Relaxed structures: ZnS

In ZnS, one Zn atom in 15 (site 2 of 5) was replaced by Al or Cd. All runs used one cell of 30 atoms, in which the atoms and the lattice relaxed.

Al substituting for Zn (site 2 of 5) in ZnS (Cm), 1 in 15, relaxed in PBEsol (VASP):
30
Lattice="-5.715 -3.2996 0.0006 5.7124 -3.2951 -0.0003 1.9037 1.0991 15.5202" pbc="T T T"
S -3.806 -2.206 0.771
S -0.007 -2.202 0.77
S 3.805 -2.19 0.771
Zn 1.881 -5.486 3.086
Zn 0.017 -2.188 3.085
Zn 3.806 -2.22 3.086
S -1.907 -3.299 3.924
S 1.902 -3.298 3.872
S -0.002 -0.001 3.872
Al -1.907 -3.299 6.213
Zn 1.902 -3.297 6.179
Zn -0.001 -0.001 6.179
S -0.038 -4.376 6.974
S -1.905 -1.142 6.974
S 1.94 -1.077 6.974
Zn -0.012 -4.389 9.357
Zn -1.903 -1.112 9.357
Zn 1.917 -1.091 9.357
S -1.905 -3.298 10.111
S 1.905 -3.296 10.072
S 0.001 0.001 10.072
Zn 1.906 -3.297 12.419
Zn 5.713 -3.293 12.419
Zn -1.908 -3.299 12.453
S 1.898 -5.493 13.19
S 0.002 -2.196 13.181
S 3.808 -2.202 13.19
Zn -0.001 -2.198 15.502
Zn 3.806 -2.201 15.517
Zn 7.613 -2.195 15.517

Cd substituting for Zn (site 2 of 5) in ZnS (Cm), 1 in 15, relaxed in PBEsol (VASP):
30
Lattice="-5.7129 -3.2984 -0.0001 5.7126 -3.2977 0 1.9044 1.0995 15.582" pbc="T T T"
Zn -1.909 -3.301 0.005
S 1.893 -5.488 0.746
S 0.006 -2.195 0.746
S 3.81 -2.212 0.746
Zn 1.882 -5.483 3.072
Zn 0.02 -2.187 3.072
Zn 3.809 -2.224 3.072
S -1.905 -3.299 3.74
S 1.904 -3.297 3.888
S 0 -0.001 3.888
Cd -1.904 -3.298 6.235
Zn 1.904 -3.297 6.216
Zn 0.001 0 6.216
S 0.123 -4.468 7.075
S 3.809 -4.255 7.075
S 1.782 -1.17 7.076
Zn 0.022 -4.41 9.395
Zn 3.808 -4.371 9.395
Zn 1.884 -1.111 9.396
S -1.903 -3.297 10.117
S 1.904 -3.297 10.183
S 0.001 -0.001 10.183
Zn -1.9 -3.296 12.45
Zn 1.901 -3.296 12.5
Zn 0 -0.004 12.5
S -3.801 -2.203 13.238
S 3.809 -2.19 13.238
S -0.007 -2.203 13.258
Zn -3.805 -2.202 15.555
Zn 3.808 -2.194 15.555
